Orthorhombic Nb4CO3 from first principles

This crystal was built from Nb4CN3 (Pmmm; itself made from NbN by substitution) by replacing N by O.

The geometry is from PBEsol (Quantum ESPRESSO, 40 Ry cutoff) under symmetry constraints. Values from the machine-learned potential SevenNet-0 follow a separate relaxation.

Computing times, on virtual CPUs of a shared server
Method | k-points | One run
PBEsol (Quantum ESPRESSO) | 11×8×6 | 2.3 min on 4 CPUs
SevenNet-0 | n/a | under 1 s on 1 CPU
One run is the wall time to compute the 8-atom cell from scratch, at fixed geometry with those k-points, plus any analysis of its bands, orbitals and charges, which differs between methods.

A machine-learned potential finds that this structure, once disturbed, distorts and gains at least 172 meV per atom. The density of states is a broadened average over interpolated bands, and can be 20% or more from the value at the Fermi level itself. The formation energy's elemental references include diamond-cubic C. A review of the runs doubts the density of states, as the k-mesh, or the interpolation on it, may be too coarse.

{"space_group": "Pmmm (No. 47)", "abc_angstrom": [2.966, 4.397, 6.687], "angles": [90, 90, 90], "sites": [["C", "1h", 0.5, 0.5, 0.5], ["O", "2q", 0, 0, 0.251], ["O", "1f", 0.5, 0.5, 0], ["Nb", "2r", 0, 0.5, 0.2741], ["Nb", "1b", 0.5, 0, 0], ["Nb", "1d", 0.5, 0, 0.5]]}

Property | Method and value
Formation energy (eV/atom) | PBEsol gives −1.316, SevenNet-0 gives −1.171
Volume per atom (Å³) | PBEsol gives 10.90, SevenNet-0 gives 11.56
Density of states at E_F (states/eV per atom) | PBEsol gives 0.59

It has no band gap in PBEsol, and the states at the Fermi level are mainly Nb d.

At 0 K, SevenNet-0 finds it unstable, with imaginary vibration at the zone centre (down to 231i cm⁻¹).